Relaxed structures: TiSi2

Biaxial strain was applied to TiSi2 in the (001) plane. Positive strain is tensile. The atoms and the rest of the lattice relaxed, so that the only stress is the imposed one.

TiSi2 (Fddd), +1% biaxial strain in the (001) plane, relaxed in PBEsol (VASP):
{"group": "Fddd", "origin": 2, "cell": {"a": 4.806, "b": 8.259, "c": 8.481}, "sites": [["Si", "16f", 0.125, 0.289, 0.125], ["Ti", "8b", 0.125, 0.125, 0.625]]}

TiSi2 (Fddd), +2% biaxial strain in the (001) plane, relaxed in PBEsol (VASP):
{"group": "Fddd", "origin": 2, "cell": {"a": 4.853, "b": 8.341, "c": 8.455}, "sites": [["Si", "16f", 0.125, 0.2895, 0.125], ["Ti", "8b", 0.125, 0.125, 0.625]]}

TiSi2 (Fddd), +3% biaxial strain in the (001) plane, relaxed in PBEsol (VASP):
{"group": "Fddd", "origin": 2, "cell": {"a": 4.901, "b": 8.423, "c": 8.432}, "sites": [["Si", "16f", 0.125, 0.29, 0.125], ["Ti", "8b", 0.125, 0.125, 0.625]]}

TiSi2 (Fddd), +3% biaxial strain in the (001) plane, relaxed in r2SCAN (GPAW):
{"group": "Fddd", "origin": 2, "cell": {"a": 4.926, "b": 8.462, "c": 8.484}, "sites": [["Si", "16g", 0.125, 0.125, 0.4615], ["Ti", "8a", 0.125, 0.125, 0.125]]}

TiSi2 (Fddd), +3% biaxial strain in the (001) plane, other dimensions held, relaxed in PBEsol (VASP):
{"group": "Fddd", "origin": 2, "cell": {"a": 4.901, "b": 8.423, "c": 8.507}, "sites": [["Si", "16f", 0.125, 0.2896, 0.125], ["Ti", "8b", 0.125, 0.125, 0.625]]}
